Trigonal LaCdGeI from first principles

LaCdGeI was built from LaZnGeI (R-3m) by replacing Zn by Cd.

Method
r2SCAN+D3(BJ): meta-GGA DFT (VASP), gave the structure
HSE06+D3(BJ): hybrid DFT (VASP), at the r2SCAN+D3(BJ) geometry
rev-vdW-DF2: plane-wave DFT (VASP), relaxed for itself

Computing times, on virtual CPUs of a shared AMD EPYC server
Method | k-points | One run
r2SCAN+D3(BJ) (VASP) | 9×9×9 | 11 min on 16 CPUs
rev-vdW-DF2 (VASP) | 9×9×9 | 3.3 min on 16 CPUs
HSE06+D3(BJ) (VASP) | 5×5×5 | 89 min on 16 CPUs
One run is the wall time to compute the 8-atom cell from scratch, at fixed geometry with those k-points, plus any analysis of its bands, orbitals and charges, which differs between methods.

Spin-orbit coupling is left out of the properties listed below, though the crystal holds I. The formation energy's elemental references include the I2 molecule.

Properties
Property | Method and value
Band gap (eV) | r2SCAN+D3(BJ) gives 1.00, HSE06+D3(BJ) gives 1.18, rev-vdW-DF2 gives 0.79
Formation energy (eV/atom) | r2SCAN+D3(BJ) gives −1.104, rev-vdW-DF2 gives −0.987
Volume per atom (Å³) | r2SCAN+D3(BJ) gives 31.38, rev-vdW-DF2 gives 31.42

In r2SCAN+D3(BJ) the gap is indirect; the valence edge is mainly Ge p and La d; the conduction edge is mainly La d.

Stability
At 0 K, the machine-learned potential PET-OMat-S+D3(BJ) finds no imaginary vibration in a supercell of 32 atoms.

Structure
The crystal is trigonal (R-3m). Its primitive cell in fractional coordinates:
a, b, c = 4.495, 4.495, 14.58 Å; α, β, γ = 90°, 98.87°, 120°
Cd 0.6217 0.3108 0.9325
Cd 0.3783 0.6892 0.0675
Ge 0.7534 0.3767 0.1301
Ge 0.2466 0.6233 0.8699
I 0.4124 0.2062 0.6186
I 0.5876 0.7938 0.3814
La 0.1583 0.0791 0.2374
La 0.8417 0.9209 0.7626